Relaxed structures: AuAlS2

One point defect at a time was put into AuAlS2: Al vacancy; S vacancy; Au vacancy. The perfect cell has 32 atoms. Its lattice was held, and the atoms relaxed.

AuAlS2 (P42/m), relaxed in r2SCAN+D3(BJ)-ATM:
{"group": "P4_2/m", "cell": {"a": 5.799, "c": 6.027}, "sites": [["Al", "2e", 0, 0, 0.25], ["Au", "2d", 0, 0.5, 0.5], ["S", "4j", 0.1792, 0.7629, 0]]}

A neutral Al vacancy in AuAlS2 (P42/m), 32-atom cell, spin-polarized, relaxed in r2SCAN:
{"group": "I-4", "cell": {"a": 11.963, "c": 12.063}, "sites": [["Al", "2a", 0, 0, 0], ["Al", "2c", 0, 0.5, 0.25], ["Al", "2d", 0, 0.5, 0.75], ["Al", "4e", 0, 0, 0.2536], ["Al", "4f", 0, 0.5, 0.5007], ["Au", "8g", 0.0031, 0.7556, 0.871], ["Au", "8g", 0.0158, 0.7616, 0.3782], ["S", "8g", 0.0827, 0.1225, 0.6297], ["S", "8g", 0.0863, 0.1148, 0.1257], ["S", "8g", 0.0966, 0.6071, 0.6256], ["S", "8g", 0.0991, 0.396, 0.3759]]}

A neutral Al vacancy in AuAlS2 (P42/m), 32-atom cell, spin-polarized, relaxed in PBEsol:
{"group": "I-4", "cell": {"a": 11.551, "c": 12.074}, "sites": [["Al", "2a", 0, 0, 0], ["Al", "2c", 0, 0.5, 0.25], ["Al", "2d", 0, 0.5, 0.75], ["Al", "4e", 0, 0, 0.2681], ["Al", "4f", 0, 0.5, 0.5011], ["Au", "8g", 0.0202, 0.7711, 0.8665], ["Au", "8g", 0.0244, 0.7891, 0.415], ["S", "8g", 0.06, 0.1477, 0.615], ["S", "8g", 0.0635, 0.1319, 0.1333], ["S", "8g", 0.0864, 0.3782, 0.378], ["S", "8g", 0.0994, 0.3878, 0.8738]]}

A neutral Al vacancy in AuAlS2 (P42/m), 32-atom cell, spin-polarized, relaxed in r2SCAN+D3(BJ)-ATM:
{"group": "I-4", "cell": {"a": 11.598, "c": 12.054}, "sites": [["Al", "2a", 0, 0, 0], ["Al", "2c", 0, 0.5, 0.25], ["Al", "2d", 0, 0.5, 0.75], ["Al", "4e", 0, 0, 0.2553], ["Al", "4f", 0, 0.5, 0.5005], ["Au", "8g", 0.0041, 0.7561, 0.8706], ["Au", "8g", 0.0149, 0.7625, 0.3819], ["S", "8g", 0.0805, 0.1297, 0.6278], ["S", "8g", 0.083, 0.1221, 0.1265], ["S", "8g", 0.0955, 0.6139, 0.6256], ["S", "8g", 0.1024, 0.6071, 0.1239]]}

A neutral S vacancy in AuAlS2 (P42/m), 32-atom cell, relaxed in r2SCAN:
31
Lattice="5.9817 5.9817 6.0315 -5.9817 5.9817 -6.0315 -5.9817 5.9817 6.0315" pbc="T T T"
Al -6.261 6.266 -4.58
S -7.254 7.437 -2.853
Al -5.971 6.07 -1.526
Au -0.008 2.243 0
S -1.071 4.57 0
S -4.602 7.101 0
Au -5.937 8.992 0
Au -0.05 8.97 0
S -7.286 10.876 0
S -1.386 10.857 0
Al 0.052 5.849 1.494
Al -5.971 6.07 1.526
Al -5.919 11.915 1.513
S 1.03 10.918 2.799
S -7.254 7.437 2.853
Au -8.972 12.11 2.914
S 1.122 4.532 3.039
S -0.985 7.26 2.981
S -4.859 10.514 2.992
Au -2.99 6.129 3.118
Au -3.047 11.948 3.085
S -6.967 13.242 3.051
Al 0.063 5.933 4.519
Al -5.929 11.831 4.538
Al -6.261 6.266 4.58
S 1.397 7.03 6.031
Au 0.121 8.962 6.031
S -1.212 10.846 6.031
S -4.696 13.055 6.031
Au -3.047 11.948 8.978
S 1.03 10.918 9.264

A neutral S vacancy in AuAlS2 (P42/m), 32-atom cell, relaxed in PBEsol:
31
Lattice="5.7756 5.7756 6.0372 -5.7756 5.7756 -6.0372 -5.7756 5.7756 6.0372" pbc="T T T"
S -6.992 7.284 -2.859
Al -5.758 5.864 -1.529
Au -0.063 2.215 0
S -1.119 4.457 0
S -4.342 6.843 0
Au -0.019 8.615 0
Au -5.738 8.679 0
S -1.445 10.413 0
S -7.129 10.519 0
Al -0.304 11.803 1.449
Al 0.084 5.668 1.5
Al -5.758 5.864 1.529
Al -5.712 11.507 1.514
S 0.98 10.441 2.8
S -6.992 7.284 2.859
Au -8.658 11.69 2.921
S 1.079 4.282 3.047
S -0.929 7.111 2.981
S -4.696 10.057 2.99
Au -2.883 5.914 3.116
Au -2.934 11.541 3.072
S -6.704 12.886 3.056
Al 0.063 5.731 4.523
Al -5.691 11.444 4.537
S 1.443 6.784 6.037
Au 0.102 8.654 6.037
S -1.272 10.492 6.037
S -4.37 12.581 6.037
Au -2.934 11.541 9.003
S 0.98 10.441 9.275
Al -0.304 11.803 10.625

A neutral S vacancy in AuAlS2 (P42/m), 32-atom cell, relaxed in r2SCAN+D3(BJ)-ATM:
31
Lattice="5.7992 5.7992 6.0268 -5.7992 5.7992 -6.0268 -5.7992 5.7992 6.0268" pbc="T T T"
S -7.014 7.297 -2.859
Al -5.787 5.888 -1.524
S -1.134 4.47 0
S -4.371 6.856 0
Au -5.751 8.716 0
Au -0.027 8.672 0
S -1.434 10.501 0
S -7.143 10.571 0
Al 0.056 5.684 1.492
Al -5.787 5.888 1.524
Al -5.734 11.551 1.513
Al -0.281 11.857 1.453
S 0.975 10.489 2.808
S -7.014 7.297 2.859
Au -8.703 11.748 2.909
S 1.067 4.311 3.029
S -0.927 7.127 2.983
S -4.732 10.11 2.998
S -6.726 12.927 3.044
Au -2.904 5.948 3.118
Au -2.947 11.579 3.075
Al 0.066 5.752 4.514
Al -5.743 11.483 4.535
S 1.436 6.801 6.027
Au -5.774 7.998 6.027
Au 0.113 8.698 6.027
S -1.27 10.544 6.027
S -4.43 12.623 6.027
Au -2.947 11.579 8.979
S 0.975 10.489 9.246
Al -0.281 11.857 10.6

A neutral Au vacancy in AuAlS2 (P42/m), 32-atom cell, spin-polarized, relaxed in r2SCAN:
{"group": "C2/m", "cell": {"a": 16.919, "b": 12.063, "c": 11.963, "beta": 135.0}, "sites": [["Al", "8j", 0.2419, 0.1225, 0.2389], ["Al", "8j", 0.2472, 0.3744, 0.245], ["Au", "2b", 0, 0.5, 0], ["Au", "2c", 0, 0, 0.5], ["Au", "2d", 0, 0.5, 0.5], ["Au", "4e", 0.25, 0.25, 0], ["Au", "4f", 0.25, 0.25, 0.5], ["S", "4i", 0.1399, 0, 0.2358], ["S", "4i", 0.1584, 0.5, 0.2693], ["S", "4i", 0.1587, 0, 0.7696], ["S", "4i", 0.1589, 0.5, 0.7697], ["S", "8j", 0.1344, 0.2516, 0.0393], ["S", "8j", 0.1444, 0.2534, 0.5559]]}

A neutral Au vacancy in AuAlS2 (P42/m), 32-atom cell, spin-polarized, relaxed in PBEsol:
{"group": "C2/m", "cell": {"a": 16.336, "b": 12.074, "c": 11.551, "beta": 135.0}, "sites": [["Al", "8j", 0.246, 0.1223, 0.2449], ["Al", "8j", 0.2482, 0.3742, 0.2467], ["Au", "2b", 0, 0.5, 0], ["Au", "2c", 0, 0, 0.5], ["Au", "2d", 0, 0.5, 0.5], ["Au", "4e", 0.25, 0.25, 0], ["Au", "4f", 0.25, 0.25, 0.5], ["S", "4i", 0.1463, 0, 0.2528], ["S", "4i", 0.1584, 0.5, 0.7793], ["S", "4i", 0.1596, 0, 0.779], ["S", "4i", 0.1597, 0.5, 0.279], ["S", "8j", 0.1281, 0.2501, 0.0358], ["S", "8j", 0.1335, 0.2517, 0.5448]]}

A neutral Au vacancy in AuAlS2 (P42/m), 32-atom cell, spin-polarized, relaxed in r2SCAN+D3(BJ)-ATM:
{"group": "C2/m", "cell": {"a": 16.403, "b": 12.054, "c": 11.598, "beta": 135.0}, "sites": [["Al", "8j", 0.2286, 0.1237, 0.2188], ["Al", "8j", 0.2438, 0.3744, 0.2398], ["Au", "2b", 0, 0.5, 0], ["Au", "2c", 0, 0, 0.5], ["Au", "2d", 0, 0.5, 0.5], ["Au", "4e", 0.25, 0.25, 0], ["Au", "4f", 0.25, 0.25, 0.5], ["S", "4i", 0.1136, 0, 0.1976], ["S", "4i", 0.1605, 0.5, 0.2794], ["S", "4i", 0.1609, 0, 0.7786], ["S", "4i", 0.1643, 0.5, 0.7787], ["S", "8j", 0.12, 0.2568, 0.0209], ["S", "8j", 0.1453, 0.2587, 0.5636]]}
